Mo4WAl (C2/m)

This crystal was modelled from Mo5Al (C2/m) by replacing 20% of the Mo by W in an ordered pattern.

How was it computed?
We optimised the atoms and lattice with plane-wave r2SCAN, keeping the symmetry. For comparison we relaxed it with PBEsol and the machine-learned potential SevenNet-0.

Computing times, on virtual CPUs of a shared AMD EPYC server
Method | k-points | One run
r2SCAN | 13×13×7 | 1.7 min on 1 CPU
PBEsol | 13×13×7 | 61 s on 1 CPU
SevenNet-0 | n/a | under 1 s on 1 CPU
One run is the wall time to compute the 6-atom cell from scratch, at fixed geometry with those k-points, plus any analysis of its bands, orbitals and charges, which differs between methods.

The density of states is a broadened average over interpolated bands, and can be 20% or more from the value at the Fermi level itself.

Where are the atoms?
The crystal is monoclinic, C2/m (No. 12), with a = 9.892 Å, b = 3.146 Å, c = 6.315 Å, β = 108.8°. Its sites are Al 2c (0, 0, 1/2); W 2a (0, 0, 0); Mo 4i (0.326, 0, 0.667), 4i (0.332, 0, 0.162).

What does the calculation predict?
Property | r2SCAN | PBEsol | SevenNet-0
Formation energy (eV/atom) | −0.086 | −0.079 | −0.084
Volume per atom (Å³) | 15.51 | 15.23 | 15.88
Bulk modulus (GPa) | 243 | 248 | 220
Density of states within 0.4 eV of E_F (states/eV per atom) | 0.54 | 0.59 | n/a
Shear modulus (GPa) | 117 | 115 | 24
Debye temperature from elasticity (K) | 442 | 438 | 207

It has no band gap in r2SCAN, and the states at the Fermi level are mainly Mo d.

What is known of its stability?
At 0 K, PBEsol finds no imaginary vibration at the zone centre. Its r2SCAN energy of mixing from Mo5Al and W5Al in the C2/m structure is −22 meV/atom.